Relaxed structures: ZrZnSi

In ZrZnSi, every Zn atom was replaced by Li, Mg or Ga. Each began in the structure of ZrZnSi, and the atoms and the lattice relaxed within its symmetry.

ZrZnSi (P-6m2), relaxed in r2SCAN (our DFT code):
{"group": "P-6m2", "cell": {"a": 3.974, "c": 3.637}, "sites": [["Si", "1f", "2/3", "1/3", 0.5], ["Zn", "1d", "1/3", "2/3", 0.5], ["Zr", "1a", 0, 0, 0]]}

ZrZnSi (P-6m2), relaxed in PBEsol (our DFT code):
{"group": "P-6m2", "cell": {"a": 3.963, "c": 3.578}, "sites": [["Si", "1f", "2/3", "1/3", 0.5], ["Zn", "1d", "1/3", "2/3", 0.5], ["Zr", "1a", 0, 0, 0]]}

ZrZnSi (P-6m2), relaxed in LDA (VASP):
{"group": "P-6m2", "cell": {"a": 3.936, "c": 3.56}, "sites": [["Si", "1f", "2/3", "1/3", 0.5], ["Zn", "1d", "1/3", "2/3", 0.5], ["Zr", "1a", 0, 0, 0]]}

ZrZnSi (P-6m2), relaxed in OFR2 (VASP):
{"group": "P-6m2", "cell": {"a": 3.962, "c": 3.605}, "sites": [["Si", "1f", "2/3", "1/3", 0.5], ["Zn", "1d", "1/3", "2/3", 0.5], ["Zr", "1a", 0, 0, 0]]}

ZrZnSi (P-6m2), relaxed in HISS (our DFT code):
{"group": "P-6m2", "cell": {"a": 3.971, "c": 3.619}, "sites": [["Si", "1f", "2/3", "1/3", 0.5], ["Zn", "1d", "1/3", "2/3", 0.5], ["Zr", "1a", 0, 0, 0]]}

ZrZnSi (P-6m2), relaxed in HSE06 (our DFT code):
{"group": "P-6m2", "cell": {"a": 3.989, "c": 3.618}, "sites": [["Si", "1f", "2/3", "1/3", 0.5], ["Zn", "1d", "1/3", "2/3", 0.5], ["Zr", "1a", 0, 0, 0]]}

ZrZnSi (P-6m2), relaxed in AM05 (SIESTA):
{"group": "P-6m2", "cell": {"a": 3.988, "c": 3.543}, "sites": [["Si", "1f", "2/3", "1/3", 0.5], ["Zn", "1d", "1/3", "2/3", 0.5], ["Zr", "1a", 0, 0, 0]]}

ZrLiSi (P-6m2), relaxed in PBEsol (our DFT code):
{"group": "P-6m2", "cell": {"a": 4.154, "c": 3.152}, "sites": [["Li", "1d", "1/3", "2/3", 0.5], ["Si", "1f", "2/3", "1/3", 0.5], ["Zr", "1a", 0, 0, 0]]}

ZrLiSi (P-6m2), relaxed in LDA (VASP):
{"group": "P-6m2", "cell": {"a": 4.123, "c": 3.133}, "sites": [["Li", "1d", "1/3", "2/3", 0.5], ["Si", "1f", "2/3", "1/3", 0.5], ["Zr", "1a", 0, 0, 0]]}

ZrLiSi (P-6m2), relaxed in OFR2 (VASP):
{"group": "P-6m2", "cell": {"a": 4.166, "c": 3.18}, "sites": [["Li", "1d", "1/3", "2/3", 0.5], ["Si", "1f", "2/3", "1/3", 0.5], ["Zr", "1a", 0, 0, 0]]}

ZrLiSi (P-6m2), relaxed in HISS (our DFT code):
{"group": "P-6m2", "cell": {"a": 4.162, "c": 3.165}, "sites": [["Li", "1d", "1/3", "2/3", 0.5], ["Si", "1f", "2/3", "1/3", 0.5], ["Zr", "1a", 0, 0, 0]]}

ZrLiSi (P-6m2), relaxed in HSE06 (our DFT code):
{"group": "P-6m2", "cell": {"a": 4.174, "c": 3.163}, "sites": [["Li", "1d", "1/3", "2/3", 0.5], ["Si", "1f", "2/3", "1/3", 0.5], ["Zr", "1a", 0, 0, 0]]}

ZrLiSi (P-6m2), relaxed in AM05 (SIESTA):
{"group": "P-6m2", "cell": {"a": 4.173, "c": 3.132}, "sites": [["Li", "1d", "1/3", "2/3", 0.5], ["Si", "1f", "2/3", "1/3", 0.5], ["Zr", "1a", 0, 0, 0]]}

ZrMgSi (P-6m2), relaxed in PBEsol (our DFT code):
{"group": "P-6m2", "cell": {"a": 4.316, "c": 3.328}, "sites": [["Mg", "1d", "1/3", "2/3", 0.5], ["Si", "1f", "2/3", "1/3", 0.5], ["Zr", "1a", 0, 0, 0]]}

ZrMgSi (P-6m2), relaxed in LDA (VASP):
{"group": "P-6m2", "cell": {"a": 4.286, "c": 3.309}, "sites": [["Mg", "1d", "1/3", "2/3", 0.5], ["Si", "1f", "2/3", "1/3", 0.5], ["Zr", "1a", 0, 0, 0]]}

ZrMgSi (P-6m2), relaxed in OFR2 (VASP):
{"group": "P-6m2", "cell": {"a": 4.268, "c": 3.458}, "sites": [["Mg", "1d", "1/3", "2/3", 0.5], ["Si", "1f", "2/3", "1/3", 0.5], ["Zr", "1a", 0, 0, 0]]}

ZrMgSi (P-6m2), relaxed in HISS (our DFT code):
{"group": "P-6m2", "cell": {"a": 4.233, "c": 3.521}, "sites": [["Mg", "1d", "1/3", "2/3", 0.5], ["Si", "1f", "2/3", "1/3", 0.5], ["Zr", "1a", 0, 0, 0]]}

ZrMgSi (P-6m2), relaxed in HSE06 (our DFT code):
{"group": "P-6m2", "cell": {"a": 4.255, "c": 3.503}, "sites": [["Mg", "1d", "1/3", "2/3", 0.5], ["Si", "1f", "2/3", "1/3", 0.5], ["Zr", "1a", 0, 0, 0]]}

ZrMgSi (P-6m2), relaxed in AM05 (SIESTA) (doubtful: it relaxed to a cell whose proportions differ from the given one's by over 8%):
{"group": "P-6m2", "cell": {"a": 4.35, "c": 3.287}, "sites": [["Mg", "1d", "1/3", "2/3", 0.5], ["Si", "1f", "2/3", "1/3", 0.5], ["Zr", "1a", 0, 0, 0]]}

ZrGaSi (P-6m2), relaxed in r2SCAN (our DFT code):
{"group": "P-6m2", "cell": {"a": 4.06, "c": 3.596}, "sites": [["Ga", "1d", "1/3", "2/3", 0.5], ["Si", "1f", "2/3", "1/3", 0.5], ["Zr", "1a", 0, 0, 0]]}

ZrGaSi (P-6m2), relaxed in PBEsol (our DFT code):
{"group": "P-6m2", "cell": {"a": 4.063, "c": 3.514}, "sites": [["Ga", "1d", "1/3", "2/3", 0.5], ["Si", "1f", "2/3", "1/3", 0.5], ["Zr", "1a", 0, 0, 0]]}

ZrGaSi (P-6m2), relaxed in LDA (VASP):
{"group": "P-6m2", "cell": {"a": 4.028, "c": 3.502}, "sites": [["Ga", "1d", "1/3", "2/3", 0.5], ["Si", "1f", "2/3", "1/3", 0.5], ["Zr", "1a", 0, 0, 0]]}

ZrGaSi (P-6m2), relaxed in OFR2 (VASP):
{"group": "P-6m2", "cell": {"a": 4.051, "c": 3.553}, "sites": [["Ga", "1d", "1/3", "2/3", 0.5], ["Si", "1f", "2/3", "1/3", 0.5], ["Zr", "1a", 0, 0, 0]]}

ZrGaSi (P-6m2), relaxed in HISS (our DFT code):
{"group": "P-6m2", "cell": {"a": 4.04, "c": 3.588}, "sites": [["Ga", "1d", "1/3", "2/3", 0.5], ["Si", "1f", "2/3", "1/3", 0.5], ["Zr", "1a", 0, 0, 0]]}

ZrGaSi (P-6m2), relaxed in HSE06 (our DFT code):
{"group": "P-6m2", "cell": {"a": 4.064, "c": 3.585}, "sites": [["Ga", "1d", "1/3", "2/3", 0.5], ["Si", "1f", "2/3", "1/3", 0.5], ["Zr", "1a", 0, 0, 0]]}

ZrGaSi (P-6m2), relaxed in AM05 (SIESTA):
{"group": "P-6m2", "cell": {"a": 4.078, "c": 3.503}, "sites": [["Ga", "1d", "1/3", "2/3", 0.5], ["Si", "1f", "2/3", "1/3", 0.5], ["Zr", "1a", 0, 0, 0]]}

ZrMgSi (P-6m2), held on the lattice of ZrZnSi, relaxed in r2SCAN (our DFT code):
{"group": "P-6m2", "cell": {"a": 3.974, "c": 3.637}, "sites": [["Mg", "1d", "1/3", "2/3", 0.5], ["Si", "1f", "2/3", "1/3", 0.5], ["Zr", "1a", 0, 0, 0]]}

ZrMgSi (P-6m2), held on the lattice of ZrZnSi, relaxed in PBEsol (our DFT code):
{"group": "P-6m2", "cell": {"a": 3.963, "c": 3.578}, "sites": [["Mg", "1d", "1/3", "2/3", 0.5], ["Si", "1f", "2/3", "1/3", 0.5], ["Zr", "1a", 0, 0, 0]]}

ZrMgSi (P-6m2), held on the lattice of ZrZnSi, relaxed in LDA (VASP):
{"group": "P-6m2", "cell": {"a": 3.936, "c": 3.56}, "sites": [["Mg", "1d", "1/3", "2/3", 0.5], ["Si", "1f", "2/3", "1/3", 0.5], ["Zr", "1a", 0, 0, 0]]}

ZrMgSi (P-6m2), held on the lattice of ZrZnSi, relaxed in OFR2 (VASP):
{"group": "P-6m2", "cell": {"a": 3.962, "c": 3.605}, "sites": [["Mg", "1d", "1/3", "2/3", 0.5], ["Si", "1f", "2/3", "1/3", 0.5], ["Zr", "1a", 0, 0, 0]]}

ZrMgSi (P-6m2), held on the lattice of ZrZnSi, relaxed in HISS (our DFT code):
{"group": "P-6m2", "cell": {"a": 3.971, "c": 3.619}, "sites": [["Mg", "1d", "1/3", "2/3", 0.5], ["Si", "1f", "2/3", "1/3", 0.5], ["Zr", "1a", 0, 0, 0]]}

ZrMgSi (P-6m2), held on the lattice of ZrZnSi, relaxed in HSE06 (our DFT code):
{"group": "P-6m2", "cell": {"a": 3.989, "c": 3.618}, "sites": [["Mg", "1d", "1/3", "2/3", 0.5], ["Si", "1f", "2/3", "1/3", 0.5], ["Zr", "1a", 0, 0, 0]]}

ZrMgSi (P-6m2), held on the lattice of ZrZnSi, relaxed in AM05 (SIESTA):
{"group": "P-6m2", "cell": {"a": 3.987, "c": 3.543}, "sites": [["Mg", "1d", "1/3", "2/3", 0.5], ["Si", "1f", "2/3", "1/3", 0.5], ["Zr", "1a", 0, 0, 0]]}
